Relaxed structures: Ti3VO8

In Ti3VO8, a fraction x of the Ti atoms was replaced by Hf. Every composition used one cell of 12 atoms with 3 of these sites, and the atoms and the lattice relaxed.

Hf3VO8 (C2/m), spin-polarized, relaxed in PBEsol:
{"group": "C2/m", "cell": {"a": 9.452, "b": 6.276, "c": 4.761, "beta": 90.2}, "sites": [["Hf", "2a", 0, 0, 0], ["Hf", "4f", 0.25, 0.25, 0.5], ["O", "4i", 0.1467, 0, 0.3166], ["O", "4i", 0.1489, 0.5, 0.2859], ["O", "8j", 0.0959, 0.2651, 0.811], ["V", "2b", 0, 0.5, 0]]}
